Crystal record: PdNiCu2 (R-3m)

The starting structure is a calculated one from the Alexandria database (agm005734195).

Our DFT code relaxed the cell in PBEsol, with our DFT code's soft PAW datasets, plane waves to 420 eV, Gaussian smearing of 0.1 eV. That geometry also served for the hybrid HSE06 (our DFT code) and r2SCAN (VASP). A copy was also relaxed with the machine-learned potential SevenNet-l3i5.

Computing times, on virtual CPUs of a shared AMD EPYC server
Method | k-points | One run
PBEsol (our DFT code) | 16×16×16 | 2.4 min on 1 CPU
r2SCAN (VASP) | 16×16×16 | not given
v2-sregTM (VASP) | 16×16×16 | not given
HSE06 (our DFT code) | 15×15×15 | 80 s on 16 CPUs
HSEsol (our DFT code) | 15×15×15 | 2.2 min on 16 CPUs
SevenNet-l3i5 | n/a | under 1 s on 1 CPU
PBEsol+DMFT (w2dynamics) | 16×16×16 | not given
One run is the wall time to compute the 4-atom cell from scratch, at fixed geometry with those k-points, plus any analysis of its bands, orbitals and charges, which differs between methods. DMFT's k-points and times are for primitive cells, which can have fewer atoms, and one run covers its bands and all the iterations of its loop.

HSE06 tends to make a metal's bands too wide and its moments too large, so a GGA is often nearer to measurement. The density of states is a broadened average over interpolated bands, and can be 20% or more from the value at the Fermi level itself. The spins were started parallel, and another order may lie lower.

The crystal is trigonal (R-3m). Its primitive cell in extended XYZ format, in Å:
4
Lattice="2.5947 0 0 -1.2974 -2.2471 0 0 1.4981 -8.2504" pbc="T T T"
Ni 0 0 0
Cu 1.297 -0.749 -1.96
Cu 0 0 -6.29
Pd 1.297 0.749 -4.125

Property | Method and value
Formation energy (eV/atom) | PBEsol gives 0.007, SevenNet-l3i5 gives −0.008
Spin moment per atom (μB) | PBEsol gives 0.02, HSE06 gives 0.31, r2SCAN gives 0.10
Volume per atom (Å³) | PBEsol gives 12.03, SevenNet-l3i5 gives 12.65
Bulk modulus (GPa) | PBEsol gives 192, SevenNet-l3i5 gives 183
Density of states at E_F (states/eV per atom) | PBEsol gives 0.75, HSE06 gives 0.26, r2SCAN gives 0.68
Shear modulus (GPa) | PBEsol gives 76, SevenNet-l3i5 gives 53
Debye temperature from elasticity (K) | PBEsol gives 399, SevenNet-l3i5 gives 339
Highest phonon at Γ (cm⁻¹) | PBEsol gives 283, SevenNet-l3i5 gives 270

It has no band gap in PBEsol, and the states at the Fermi level are mainly Ni d and Pd d. It has none in HSE06 or HSEsol either. Dynamical mean-field theory (PBEsol+DMFT in w2dynamics; U = 8.5 eV and J = 0.93 eV on Ni d; U = 5.1 eV and J = 0.7 eV on Pd d) describes the paramagnet at 600 K. Such results depend on U and J. The paramagnet is a Fermi liquid. It has a mass enhancement of 2.1 and no large unscreened d moment.

At 0 K, PBEsol finds no imaginary vibration at the zone centre.